Computed properties of K2CaH3F (Immm)

The starting structure is a calculated one from the Alexandria database (agm004760000).

Our DFT code relaxed the cell in HSE06, with our DFT code's soft PAW datasets, plane waves to 420 eV, Gaussian smearing of 0.02 eV. A copy was also relaxed with r2SCAN (our DFT code) and the machine-learned potential PET-MAD-S 1.6.

Computing times, on virtual CPUs of a shared AMD EPYC server
Method | k-points | One run
HSE06 (our DFT code) | 6×6×6 | 47 s on 2 CPUs
r2SCAN (our DFT code) | 6×6×6 | 34 s on 1 CPU
mBJ (VASP) | 6×6×6 | not given
DD-r2SCANH (our DFT code) | 3×3×3 | 36 s on 1 CPU
HSE06+BSE (VASP) | 8×8×8 | not given
PET-MAD-S 1.6 | n/a | under 1 s on 1 CPU
One run is the wall time to compute the 7-atom cell from scratch, at fixed geometry with those k-points, plus any analysis of its bands, orbitals and charges, which differs between methods. One run of DD-r2SCANH (our DFT code) leaves out the run for its permittivity. The time of a method with +BSE in its name includes its semilocal bands and screening, but not the run whose gap it borrows.

The crystal is orthorhombic (Immm). Its primitive cell in extended XYZ format, in Å:
7
Lattice="0 -4.4071 0 -4.4243 0 0 2.2121 2.2035 -7.0382" pbc="T T T"
H 0 -2.204 0
H -2.212 -2.204 -4.744
H 0 0 -2.294
F -2.212 0 0
K -2.212 -2.204 -2.077
K 0 0 -4.961
Ca 0 0 0

Ca has 2 F at 2.21 and 4 H at 2.20 to 2.29 Å.

At 0 K, HSE06 finds no imaginary vibration at the zone centre, though PET-MAD-S 1.6 finds it unstable, with imaginary vibration in a supercell of 28 atoms (down to 77i cm⁻¹).

Property | Method and value
Band gap (eV) | HSE06 gives 4.43, r2SCAN gives 3.76
Formation energy (eV/atom) | HSE06 gives −1.109, r2SCAN gives −1.194, PET-MAD-S 1.6 gives −1.190
Volume per atom (Å³) | HSE06 gives 19.60, r2SCAN gives 19.33, PET-MAD-S 1.6 gives 19.51
Bulk modulus (GPa) | PET-MAD-S 1.6 gives 24
Harmonic-mean electron mass (m_e) | r2SCAN gives 0.769
Harmonic-mean hole mass (m_e) | r2SCAN gives 1.73

In HSE06 the gap is indirect. AK13 in the program VASP disagrees on the harmonic-mean electron mass, giving 1.705 m_e. mBJ in the program VASP disagrees on the harmonic-mean hole mass, giving 3.64 m_e. Excitons were added by the Bethe-Salpeter equation (HSE06+BSE, in VASP), on PBEsol bands moved rigidly to the gap of HSE06. In tests, such excitons' binding energies lay up to 35% above those of published calculations. The ions are held still. In a polar crystal their screening weakens the real binding, at times severalfold if it is well under 1 eV. The equation's k-mesh and limited bands can put its refractive index 5% off, or 10% near the absorption edge. HSE06's gap is often 1 to 3 eV too narrow in a wide-gap crystal, and about 1 eV in a thin film, which puts the excitons too low by as much, and an index up to 15% too high. In HSE06+BSE, the lowest direct exciton's binding energy is 1.17 eV, the lowest bright exciton's energy is 3.34 eV and the mean refractive index at 589 nm is 1.88. The binding energy counts from the smallest direct gap, and that exciton is bright.